Relaxed structures: Pb2SSe

Films of Pb2SSe with (110) faces were cut to different thicknesses. Each has the bulk's composition, and bare surfaces. Indices refer to the conventional cell of the ordered crystal (P4/mmm). On the cubic axes of the simpler crystal in which S and Se aren't told apart, (110) is of the type {100}. The in-plane lattice was held at the bulk's, and all atoms relaxed.

The (110) surface of Pb2SSe (P4/mmm), 6.0 Å film, relaxed in r2SCAN (VASP):
8
Lattice="6.0784 0 0 0 6.083 0 0 0 16.0045" pbc="T T F"
Pb 0 3.042 6.528
Pb 3.039 0 6.61
Se 0 0 6.698
S 3.039 3.042 6.741
S 3.039 0 9.263
Se 0 3.042 9.307
Pb 3.039 3.042 9.395
Pb 0 0 9.476

The (110) surface of Pb2SSe (P4/mmm), 9.0 Å film, relaxed in r2SCAN (VASP):
12
Lattice="6.0784 0 0 0 6.083 0 0 0 19.0091" pbc="T T F"
Se 0 0 6.497
Pb 0 3.042 6.541
S 3.039 3.042 6.615
Pb 3.039 0 6.658
Pb 0 0 9.505
S 3.039 0 9.505
Se 0 3.042 9.505
Pb 3.039 3.042 9.505
Pb 3.039 0 12.351
S 3.039 3.042 12.394
Se 0 0 12.512
Pb 0 3.042 12.468

The (110) surface of Pb2SSe (P4/mmm), 12.0 Å film, relaxed in r2SCAN (VASP):
16
Lattice="6.0784 0 0 0 6.083 0 0 0 22.0136" pbc="T T F"
Pb 0 3.042 6.448
Se 0 0 6.494
Pb 3.039 0 6.535
S 3.039 3.042 6.628
S 3.039 0 9.233
Pb 0 0 9.346
Se 0 3.042 9.278
Pb 3.039 3.042 9.335
Se 0 0 12.736
Pb 3.039 0 12.678
Pb 0 3.042 12.668
S 3.039 3.042 12.781
S 3.039 0 15.385
Se 0 3.042 15.519
Pb 3.039 3.042 15.478
Pb 0 0 15.566
